BaSrRu2O6 (Amm2)

The starting structure is that of SrRuO3 (Cmcm), with 1/2 of the Sr replaced by Ba in one ordered arrangement.

How was it computed?
We optimised the atoms and lattice with plane-wave PBE, keeping the symmetry. We then ran r2SCAN on the result. For comparison we relaxed it with the machine-learned potential SevenNet-0.

Computing times, on virtual CPUs of a shared Intel Xeon (Granite Rapids) server
Method | k-points | One run
PBE | 4×10×10 | 2.5 min on 4 CPUs
r2SCAN | 4×10×10 | 4 min on 4 CPUs
HSE06 | 2×5×5 | 7.9 min on 2 CPUs
SevenNet-0 | n/a | under 1 s on 1 CPU
One run is the wall time to compute the 10-atom cell from scratch, at fixed geometry with those k-points, plus any analysis of its bands, orbitals and charges, which differs between methods.

PBE often misses the gap of magnetic compounds like this one. The spins were started parallel, and another order may lie lower.

Where are the atoms?
data_BaSrRu2O6
_symmetry_space_group_name_H-M 'Amm2'
_symmetry_Int_Tables_number 38
_cell_length_a 7.531
_cell_length_b 3.278
_cell_length_c 10.472
_cell_angle_alpha 90
_cell_angle_beta 90
_cell_angle_gamma 90
loop_
_atom_site_label
_atom_site_fract_x
_atom_site_fract_y
_atom_site_fract_z
O1 0.5 0 0.9575
O2 0 0 0.0559
O3 0.2845 0 0.6156
O4 0.1996 0 0.3821
Sr1 0 0 0.747
Ru1 0.247 0 0.9981
Ba1 0.5 0 0.248

What does the calculation predict?
Property | PBE | SevenNet-0 | r2SCAN
Formation energy (eV/atom) | −1.701 | −1.713 | n/a
Spin moment per atom (μB) | 0.10 | n/a | 0.34
Volume per atom (Å³) | 12.93 | 13.15 | n/a
Bulk modulus (GPa) | n/a | 136 | n/a

It has no band gap in PBE, and the states at the Fermi level are mainly Ru d and O p. With 5×13×13 k-points in place of 4×10×10, PBE gives a spin moment per atom of 0.14 μB.

What is known of its stability?
At 0 K, SevenNet-0 finds no imaginary vibration in a supercell of 80 atoms.